Relaxed structures: CaMgS2

The crystal structure of CaMgS2 was changed from R-3m to P4/mmm or Cmcm. The composition was held, and the atoms and the lattice relaxed within each structure's symmetry.

CaMgS2 (R-3m), relaxed in PBEsol (VASP):
{"group": "R-3m", "cell": {"a": 3.828, "c": 18.713}, "sites": [["Ca", "3a", 0, 0, 0], ["Mg", "3b", 0, 0, 0.5], ["S", "6c", 0, 0, 0.2431]]}

CaMgS2 (Cmcm), relaxed in PBEsol (VASP):
{"group": "Cmcm", "cell": {"a": 4.034, "b": 15.793, "c": 5.471}, "sites": [["Ca", "4c", 0, 0.1846, 0.75], ["Mg", "4c", 0, 0.4195, 0.75], ["S", "4c", 0, 0.1812, 0.25], ["S", "4c", 0, 0.4278, 0.25]]}
